Crystal record: Sc6S5 (C2/m)

The starting structure is a calculated one from the Alexandria database (agm005537657).

Method
r2SCAN: meta-GGA DFT (our DFT code), gave the structure
HSE06: hybrid DFT (our DFT code), at the r2SCAN geometry
PBEsol: plane-wave DFT (our DFT code), relaxed for itself
PET-OMAD-S: machine-learned potential, relaxed for itself

Computing times, on virtual CPUs of a shared AMD EPYC server
Method | k-points | One run
r2SCAN (our DFT code) | 7×7×6 | 96 s on 1 CPU
r2SCAN (VASP) | 7×7×6 | not given
PBEsol (our DFT code) | 7×7×6 | 67 s on 1 CPU
r2SCAN+D3(BJ) (our DFT code) | 7×7×6 | 60 s on 1 CPU
HSE06 (our DFT code) | 7×7×6 | 80 s on 8 CPUs
HISS (our DFT code) | 7×7×6 | 90 s on 8 CPUs
PET-OMAD-S | n/a | under 1 s on 1 CPU
One run is the wall time to compute the 11-atom cell from scratch, at fixed geometry with those k-points, plus any analysis of its bands, orbitals and charges, which differs between methods.

The formation energy's elemental references include the S8 molecule. HSE06 tends to make a metal's bands too wide and its moments too large, so a GGA is often nearer to measurement. The density of states is a broadened average over interpolated bands, and can be 20% or more from the value at the Fermi level itself.

Structure
Monoclinic, C2/m (No. 12), with a = 6.310 Å, b = 10.920 Å, c = 6.320 Å, β = 109.5°
S 2a (0, 0, 0), 4g (0, 0.3334, 0), 4h (0, 0.1662, 1/2)
Sc 4i (0.244, 0, 0.755), 8j (0.247, 0.1698, 0.249)

Properties
Formation energy (eV/atom): r2SCAN gives −1.965, PBEsol gives −1.864, PET-OMAD-S gives −1.854
Volume per atom (Å³): r2SCAN gives 18.66, PBEsol gives 18.05, PET-OMAD-S gives 17.95
Bulk modulus (GPa): PBEsol gives 97, PET-OMAD-S gives 103
Density of states within 0.4 eV of E_F (states/eV per atom): r2SCAN gives 0.50, HSE06 gives 0.41, PBEsol gives 0.48
Shear modulus (GPa): PBEsol gives 52, PET-OMAD-S gives 58
Debye temperature from elasticity (K): PBEsol gives 482, PET-OMAD-S gives 507
Highest phonon at Γ (cm⁻¹): PBEsol gives 379, PET-OMAD-S gives 370

It has no band gap in r2SCAN, and the states at the Fermi level are mainly Sc d. It has none in HSE06 or HISS either.

Stability
At 0 K, PBEsol finds no imaginary vibration at the zone centre.